Trigonal ScHf3C2Te2 from first principles

This crystal was derived from ScHf3C2S2 (P3m1) by replacing S by Te, then rearranging the Sc and Hf atoms into a pattern of space group P-3m1.

Method
The geometry is from r2SCAN (VASP, 520 eV cutoff) under symmetry constraints. Single-point runs followed with the hybrid HSE06 (VASP). Values from PBEsol (VASP) and the machine-learned potential PET-MAD-S 1.6 follow a separate relaxation.

Computing times, on virtual CPUs of a shared Intel Xeon server
Method | k-points | One run
r2SCAN (VASP) | 10×10×1 | not given
r2SCAN (GPAW) | 10×10×1 | 3.4 min on 8 CPUs
PBEsol (VASP) | 10×10×1 | not given
rMS-RPBEl (VASP) | 10×10×1 | not given
HSE06 (VASP) | 10×10×1 | not given
PET-MAD-S 1.6 | n/a | under 1 s on 1 CPU
One run is the wall time to compute the 16-atom cell from scratch, at fixed geometry with those k-points, plus any analysis of its bands, orbitals and charges, which differs between methods. HSE06 (VASP) takes its exact exchange from every second k-point along each axis.

The formation energy's elemental references include diamond-cubic C. HSE06 tends to make a metal's bands too wide and its moments too large, so a GGA is often nearer to measurement. The density of states is a broadened average over interpolated bands, and can be 20% or more from the value at the Fermi level itself.

Structure
The crystal is trigonal (P-3m1). Its primitive cell in extended XYZ format, in Å:
16
Lattice="3.5244 0 0 -1.7622 3.0522 0 0 0 26.2848" pbc="T T T"
C 1.762 1.017 5.235
C 1.762 1.017 18.378
C 1.762 1.017 11.882
C 1.762 1.017 24.874
Te 0 0 8.477
Te 0 0 21.641
Te 0 2.035 1.994
Te 0 2.035 15.114
Sc 0 0 26.119
Sc 0 2.035 10.636
Hf 0 0 12.971
Hf 0 0 4.079
Hf 0 0 17.234
Hf 0 2.035 6.392
Hf 0 2.035 19.522
Hf 0 2.035 23.784

Properties
Property | r2SCAN | HSE06 | PBEsol | PET-MAD-S 1.6
Formation energy (eV/atom) | −1.011 | n/a | −0.944 | −1.025
Volume per atom (Å³) | 17.67 | n/a | 17.17 | 17.58
Bulk modulus (GPa) | n/a | n/a | n/a | 129
Density of states within 0.4 eV of E_F (states/eV per atom) | 0.31 | 0.25 | 0.32 | n/a

It has no band gap in r2SCAN, and the states at the Fermi level are mainly Hf d and Sc d. It has none in HSE06 either.

Stability
At 0 K, PET-MAD-S 1.6 finds no imaginary vibration in a supercell of 64 atoms.